Relaxed structures: CuO

In CuO, every Cu atom was replaced by Zn, Cd or Pb. Each began in the structure of CuO, and the atoms and the lattice relaxed within its symmetry.

CuO (P4/nmm), unstable to distortion according to a learned potential, relaxed in rVV10:
{"group": "P4/nmm", "origin": 2, "cell": {"a": 3.871, "c": 3.233}, "sites": [["Cu", "2c", 0.25, 0.25, 0.1011], ["O", "2a", 0.25, 0.75, 0]]}

ZnO (P4/nmm), unstable to distortion according to a learned potential, relaxed in rVV10:
{"group": "P4/nmm", "origin": 2, "cell": {"a": 4.005, "c": 3.442}, "sites": [["O", "2a", 0.25, 0.75, 0], ["Zn", "2c", 0.25, 0.25, 0.0937]]}

CdO (P4/nmm), unstable to distortion according to a learned potential, relaxed in rVV10:
{"group": "P4/nmm", "origin": 2, "cell": {"a": 4.251, "c": 3.251}, "sites": [["Cd", "2c", 0.25, 0.25, 0.2521], ["O", "2a", 0.25, 0.75, 0]]}
